Relaxed structures: Mg3CdSn2O8

In Mg3CdSn2O8, one O atom in 16 (next to 1 Cd, 2 Mg and 1 Sn) was replaced by N or Cl. All runs used one cell of 28 atoms, in which the atoms and the lattice relaxed.

Mg3CdSn2O8 (Imm2), relaxed in r2SCAN:
{"group": "Imm2", "cell": {"a": 6.141, "b": 6.311, "c": 8.769}, "sites": [["Cd", "2a", 0, 0, 0.8583], ["Mg", "2b", 0, 0.5, 0.1377], ["Mg", "4c", 0.249, 0, 0.2495], ["O", "4c", 0.2228, 0.5, 0.5103], ["O", "4c", 0.2305, 0, 0.4977], ["O", "4d", 0, 0.2328, 0.2667], ["O", "4d", 0, 0.2839, 0.7287], ["Sn", "4d", 0, 0.2501, 0.4992]]}

N substituting for O (next to 1 Cd, 2 Mg and 1 Sn) in Mg3CdSn2O8 (Imm2), 1 in 16, spin-polarized, relaxed in r2SCAN:
28
Lattice="-6.1283 0 0 0 -6.3497 0.0119 0 -0.0166 8.8056" pbc="T T T"
O -4.434 0 0.101
O -1.694 0 0.101
Mg 0 -3.189 1.201
N -3.064 -4.886 2.047
O -3.064 -1.38 1.998
Mg -4.614 -0.086 2.2
Mg -1.514 -0.086 2.2
O 0 -4.9 2.351
O 0 -1.518 2.369
Cd -3.064 -3.134 3.202
Sn 0 -4.773 4.401
Sn 0 -1.6 4.421
O -4.72 -0.019 4.377
O -1.408 -0.019 4.377
O -4.773 -3.18 4.52
O -1.355 -3.18 4.52
Mg -3.064 -6.356 5.623
O 0 -4.566 6.416
O 0 -1.804 6.43
Mg -4.597 -3.181 6.611
Mg -1.531 -3.181 6.611
O -3.064 -1.698 6.743
O -3.064 -4.667 6.76
Cd 0 -6.354 7.57
Sn -3.064 -4.762 8.791
O -4.494 -3.165 8.752
O -1.634 -3.165 8.752
Sn -3.064 -1.599 8.785

N substituting for O (next to 1 Cd, 2 Mg and 1 Sn) in Mg3CdSn2O8 (Imm2), 1 in 16, spin-polarized, relaxed in PBEsol:
28
Lattice="-6.1357 0 0 0 -6.3403 0.0054 0 -0.0074 8.8188" pbc="T T T"
O -4.452 -0.011 0.095
O -1.683 -0.011 0.095
Mg 0 -3.174 1.205
N -3.068 -4.903 2.045
O -3.068 -1.374 2.018
Mg -4.629 -0.063 2.204
Mg -1.506 -0.063 2.204
O 0 -4.879 2.347
O 0 -1.501 2.368
Cd -3.068 -3.156 3.179
Sn 0 -4.759 4.405
Sn 0 -1.59 4.423
O -4.722 -0.009 4.384
O -1.414 -0.009 4.384
O -4.764 -3.169 4.518
O -1.372 -3.169 4.518
Mg -3.068 -6.339 5.633
O 0 -4.551 6.427
O 0 -1.799 6.438
Mg -4.597 -3.17 6.62
Mg -1.539 -3.17 6.62
O -3.068 -1.694 6.747
O -3.068 -4.651 6.77
Cd 0 -6.343 7.563
Sn -3.068 -4.75 8.809
O -4.504 -3.148 8.765
O -1.632 -3.148 8.765
Sn -3.068 -1.589 8.795

Cl substituting for O (next to 1 Cd, 2 Mg and 1 Sn) in Mg3CdSn2O8 (Imm2), 1 in 16, relaxed in r2SCAN:
28
Lattice="-6.3008 0 0 0 -6.3792 0.0428 0 -0.0597 8.8379" pbc="T T T"
O -4.515 -6.346 0.129
O -1.786 -6.346 0.129
Mg 0 -3.312 1.195
O -3.15 -1.292 1.979
Mg -4.855 -0.169 2.142
Mg -1.446 -0.169 2.142
O 0 -5.037 2.345
O 0 -1.62 2.346
Cl -3.15 -4.72 2.428
Cd -3.15 -2.502 3.705
Sn 0 -4.876 4.419
O -4.862 -0.127 4.36
O -1.439 -0.127 4.36
Sn 0 -1.671 4.459
O -4.958 -3.257 4.552
O -1.342 -3.257 4.552
Mg -3.15 -6.408 5.621
O 0 -4.654 6.456
O 0 -1.865 6.491
Mg -4.76 -3.246 6.63
Mg -1.54 -3.246 6.63
O -3.15 -4.704 6.675
O -3.15 -1.759 6.718
Cd 0 -6.427 7.661
Sn -3.15 -4.848 8.683
O -4.581 -3.276 8.784
O -1.719 -3.276 8.784
Sn -3.15 -1.669 8.789

Cl substituting for O (next to 1 Cd, 2 Mg and 1 Sn) in Mg3CdSn2O8 (Imm2), 1 in 16, relaxed in PBEsol:
28
Lattice="-6.2979 0 0 0 -6.3899 0.0399 0 -0.0558 8.845" pbc="T T T"
O -4.525 -6.362 0.124
O -1.773 -6.362 0.124
Mg 0 -3.317 1.201
O -3.149 -1.285 1.987
Mg -4.855 -0.168 2.148
Mg -1.443 -0.168 2.148
O 0 -5.042 2.341
O 0 -1.621 2.348
Cl -3.149 -4.733 2.427
Cd -3.149 -2.527 3.679
Sn 0 -4.879 4.419
O -4.854 -0.119 4.361
O -1.444 -0.119 4.361
Sn 0 -1.665 4.464
O -4.946 -3.253 4.556
O -1.351 -3.253 4.556
Mg -3.149 -0.035 5.587
O 0 -4.653 6.465
O 0 -1.86 6.504
Mg -4.751 -3.245 6.636
Mg -1.546 -3.245 6.636
O -3.149 -4.709 6.675
O -3.149 -1.766 6.723
Cd 0 -6.43 7.651
Sn -3.149 -4.857 8.687
O -4.584 -3.28 8.794
O -1.714 -3.28 8.794
Sn -3.149 -1.671 8.796
